Relaxed structures: KHF2

One point defect at a time was put into KHF2: K vacancy; H interstitial. The perfect cell has 32 atoms. Its lattice was held, and the atoms relaxed.

KHF2 (I4/mcm), relaxed in BLYP (SIESTA):
{"group": "I4/mcm", "cell": {"a": 5.785, "c": 6.99}, "sites": [["F", "8h", 0.1424, 0.3576, 0.5], ["H", "4d", 0, 0.5, 0], ["K", "4a", 0, 0, 0.25]]}

A neutral K vacancy in KHF2 (I4/mcm), 32-atom cell, spin-polarized, relaxed in PBEsol (Quantum ESPRESSO):
{"group": "I422", "cell": {"a": 7.942, "c": 13.466}, "sites": [["F", "16k", 0.1002, 0.2472, 0.1263], ["F", "16k", 0.1122, 0.2645, 0.6312], ["H", "16k", 0.2426, 0.2453, 0.8722], ["K", "2a", 0, 0, 0], ["K", "4c", 0, 0.5, 0], ["K", "4d", 0, 0.5, 0.25], ["K", "4e", 0, 0, 0.2684]]}

A neutral K vacancy in KHF2 (I4/mcm), 32-atom cell, spin-polarized, relaxed in BLYP (SIESTA):
{"group": "I422", "cell": {"a": 8.182, "c": 13.98}, "sites": [["F", "16k", 0.1026, 0.2458, 0.1272], ["F", "16k", 0.1133, 0.2673, 0.6304], ["H", "16k", 0.2382, 0.2495, 0.8717], ["K", "2a", 0, 0, 0], ["K", "4c", 0, 0.5, 0], ["K", "4d", 0, 0.5, 0.25], ["K", "4e", 0, 0, 0.275]]}

A neutral H interstitial in KHF2 (I4/mcm), 32-atom cell, relaxed in PBEsol (Quantum ESPRESSO) (doubtful: the cell's symmetry or starting geometry may have kept it from a lower structure):
33
Lattice="0 0 7.9419 -7.9419 0 0 3.971 -6.7331 -3.971" pbc="T T T"
H -0.456 -6.732 -2.451
F -3.167 -3.547 -2.061
H -2.008 -3.531 -2.054
F -0.869 -3.482 -2.041
F 0.578 -6.732 -1.945
F 1.92 -3.403 -0.893
K -3.941 -1.841 -0.267
K -0.076 -1.732 -0.114
K -4.102 -5.025 0.069
K -0.042 -4.985 0.068
F -2.044 -3.375 0.781
F -5.493 0 1.039
H -2.057 -3.335 1.93
H -5.978 -3.2 1.917
F -4.839 -3.248 1.93
F 0.805 -3.185 1.91
H -1.945 0 1.891
F -0.928 -0.002 1.908
H -6.046 0 2.294
F -2.051 -3.33 3.078
F -6.18 0 3.316
K 0.03 -4.893 3.702
K -4.047 -5.002 3.858
K -4.012 -1.748 4.038
K -0.13 -1.709 4.041
F 1.927 -3.358 4.752
F -2.066 0 4.789
H 1.914 -3.398 5.901
F -4.859 0 5.935
H -2.057 -0.001 5.939
F -7.157 -0.001 6.006
H -6.008 -0.001 5.963
F -2.052 -0.002 7.09

A neutral H interstitial in KHF2 (I4/mcm), 32-atom cell, relaxed in BLYP (SIESTA) (doubtful: the cell's symmetry or starting geometry may have kept it from a lower structure):
33
Lattice="0 0 8.1816 -8.1816 0 0 4.0908 -6.9898 -4.0908" pbc="T T T"
F -3.251 -3.654 -2.124
H -2.072 -3.635 -2.111
F -0.918 -3.588 -2.095
F 0.568 -6.987 -2.025
F 1.982 -3.538 -0.935
F -2.326 -6.986 -0.7
K -4.064 -1.894 -0.268
K -0.057 -1.798 -0.108
K -4.227 -5.208 0.078
K -0.049 -5.176 0.054
F -2.103 -3.482 0.819
F -5.662 -0.004 1.083
H -4.559 -0.001 1.579
H -1.964 0 1.942
H 1.982 -6.989 2.019
H -2.113 -3.456 1.986
H -6.162 -3.357 1.982
F -5.008 -3.4 1.997
F 0.84 -3.342 1.97
F -0.955 -0.004 1.968
H -6.251 0.001 2.377
F 1.99 -6.988 3.185
F -2.109 -3.461 3.154
K 0.026 -5.097 3.827
K -4.149 -5.193 3.984
K -4.137 -1.813 4.142
K -0.134 -1.782 4.168
F 1.985 -3.494 4.911
F -2.121 0 4.937
H 1.977 -3.531 6.078
H -6.182 -0.001 6.144
F -5.016 -0.001 6.097
F -7.349 0.001 6.203
